Relaxed structures: CdTe

One point defect at a time was put into CdTe: Cd vacancy; Te vacancy. The perfect cell has 36 atoms. Its lattice was held, and the atoms relaxed.

A neutral Te vacancy in CdTe (P3m1), 36-atom cell, relaxed in PBEsol (VASP):
35
Lattice="0 7.9416 7.5201 -6.8776 3.9708 -7.5201 -6.8776 -3.9708 7.5201" pbc="T T T"
Te -9.159 2.656 -4.683
Te -4.623 2.656 -4.683
Te -9.151 5.311 -1.194
Te -4.632 5.311 -1.194
Te -6.891 1.321 -0.954
Te -6.891 9.264 -0.92
Te -11.571 1.378 -0.769
Te -2.211 1.378 -0.769
Cd -6.891 6.521 -0.055
Cd -9.17 2.707 -0.021
Cd -4.612 2.707 -0.021
Te -6.891 -1.289 2.839
Te -9.309 2.569 2.822
Te -4.473 2.569 2.822
Te -6.891 6.546 2.763
Te -11.387 6.725 2.753
Te -2.396 6.725 2.753
Cd -11.999 1.448 3.41
Cd -1.783 1.448 3.41
Cd -9.191 5.219 3.736
Cd -4.591 5.219 3.736
Cd -6.891 9.191 3.737
Cd -6.891 1.333 3.918
Te -9.163 5.266 6.555
Te -4.62 5.266 6.555
Te -6.891 1.002 6.774
Cd -9.138 2.571 7.382
Cd -4.644 2.571 7.382
Cd -11.429 6.611 7.531
Cd -6.891 6.62 7.531
Cd -2.354 6.611 7.531
Cd -6.891 -1.749 8.529
Cd -6.891 1.975 11.434
Cd -9.172 5.389 11.42
Cd -4.61 5.389 11.42
